Relaxed structures: LiZn

Films of LiZn with (111) faces were cut to different thicknesses. Each has the bulk's composition, and bare surfaces. The in-plane lattice was held at the bulk's, and all atoms relaxed.

The (111) surface of LiZn (Fd-3m), 3.5 Å film, relaxed in PBEsol (GPAW):
4
Lattice="4.2942 0 0 -2.1471 3.7189 0 0 0 15.625" pbc="T T F"
Zn 0 2.479 6.564
Li 2.147 1.24 7.348
Li 0 0 8.277
Zn 0 2.479 9.061

The (111) surface of LiZn (Fd-3m), 3.5 Å film, relaxed in PBE (CP2K):
4
Lattice="4.3676 0 0 -2.1838 3.7824 0 0 0 15.625" pbc="T T F"
Zn 0 2.522 6.539
Li 2.184 1.261 7.313
Li 0 0 8.312
Zn 0 2.522 9.086

The (111) surface of LiZn (Fd-3m), 7.0 Å film, relaxed in PBEsol (GPAW):
8
Lattice="4.2942 0 0 -2.1471 3.7189 0 0 0 19.1251" pbc="T T F"
Li 2.147 1.24 6.317
Zn 0 2.479 7.675
Li 0 0 8.191
Zn 2.147 1.24 8.956
Zn 0 2.479 10.169
Li 0 0 10.934
Zn 2.147 1.24 11.45
Li 0 2.479 12.808

The (111) surface of LiZn (Fd-3m), 7.0 Å film, relaxed in PBE (CP2K):
8
Lattice="4.3676 0 0 -2.1838 3.7824 0 0 0 19.1251" pbc="T T F"
Li 2.184 1.261 6.296
Zn 0 2.522 7.608
Li 0 0 8.161
Zn 2.184 1.261 8.952
Zn 0 2.522 10.173
Li 0 0 10.964
Zn 2.184 1.261 11.517
Li 0 2.522 12.829

The (111) surface of LiZn (Fd-3m), 10.5 Å film, relaxed in PBEsol (GPAW):
12
Lattice="4.2942 0 0 -2.1471 3.7189 0 0 0 22.6252" pbc="T T F"
Zn 0 2.479 6.7
Li 2.147 1.24 7.312
Li 0 0 8.241
Zn 0 2.479 9.236
Zn 2.147 1.24 9.973
Li 0 0 10.829
Li 0 2.479 11.796
Zn 2.147 1.24 12.652
Zn 0 0 13.389
Li 0 2.479 14.385
Li 2.147 1.24 15.314
Zn 0 0 15.925

The (111) surface of LiZn (Fd-3m), 10.5 Å film, relaxed in PBE (CP2K):
12
Lattice="4.3676 0 0 -2.1838 3.7824 0 0 0 22.6252" pbc="T T F"
Zn 0 2.522 6.595
Li 2.184 1.261 7.268
Li 0 0 8.207
Zn 0 2.522 9.202
Zn 2.184 1.261 9.959
Li 0 0 10.825
Li 0 2.522 11.8
Zn 2.184 1.261 12.667
Zn 0 0 13.423
Li 0 2.522 14.418
Li 2.184 1.261 15.357
Zn 0 0 16.03

The (111) surface of LiZn (Fd-3m), 14.0 Å film, relaxed in PBEsol (GPAW):
16
Lattice="4.2942 0 0 -2.1471 3.7189 0 0 0 26.1252" pbc="T T F"
Zn 0 2.479 6.734
Li 2.147 1.24 7.255
Li 0 0 8.244
Zn 0 2.479 9.247
Zn 2.147 1.24 9.931
Li 0 0 10.893
Li 0 2.479 11.795
Zn 2.147 1.24 12.588
Zn 0 0 13.537
Li 0 2.479 14.33
Li 2.147 1.24 15.232
Zn 0 0 16.195
Zn 0 2.479 16.878
Li 2.147 1.24 17.881
Li 0 0 18.87
Zn 0 2.479 19.392

The (111) surface of LiZn (Fd-3m), 14.0 Å film, relaxed in PBE (CP2K):
16
Lattice="4.3676 0 0 -2.1838 3.7824 0 0 0 26.1252" pbc="T T F"
Zn 0 2.522 6.605
Li 2.184 1.261 7.211
Li 0 0 8.193
Zn 0 2.522 9.188
Zn 2.184 1.261 9.901
Li 0 0 10.868
Li 0 2.522 11.778
Zn 2.184 1.261 12.591
Zn 0 0 13.535
Li 0 2.522 14.348
Li 2.184 1.261 15.257
Zn 0 0 16.225
Zn 0 2.522 16.938
Li 2.184 1.261 17.933
Li 0 0 18.914
Zn 0 2.522 19.52
